Relaxed structures: MnPtSn

Hydrostatic pressure was applied to MnPtSn. The atoms and the lattice relaxed at each pressure.

MnPtSn (F-43m), at 3 GPa, spin-polarized, relaxed in PBEsol:
{"group": "F-43m", "cell": {"a": 6.069}, "sites": [["Mn", "4a", 0, 0, 0], ["Pt", "4d", 0.25, 0.25, 0.75], ["Sn", "4b", 0, 0, 0.5]]}

MnPtSn (F-43m), at 6 GPa, spin-polarized, relaxed in PBEsol:
{"group": "F-43m", "cell": {"a": 6.027}, "sites": [["Mn", "4a", 0, 0, 0], ["Pt", "4d", 0.25, 0.25, 0.75], ["Sn", "4b", 0, 0, 0.5]]}

MnPtSn (F-43m), at 12 GPa, spin-polarized, relaxed in PBEsol:
{"group": "F-43m", "cell": {"a": 5.955}, "sites": [["Mn", "4a", 0, 0, 0], ["Pt", "4d", 0.25, 0.25, 0.75], ["Sn", "4b", 0, 0, 0.5]]}
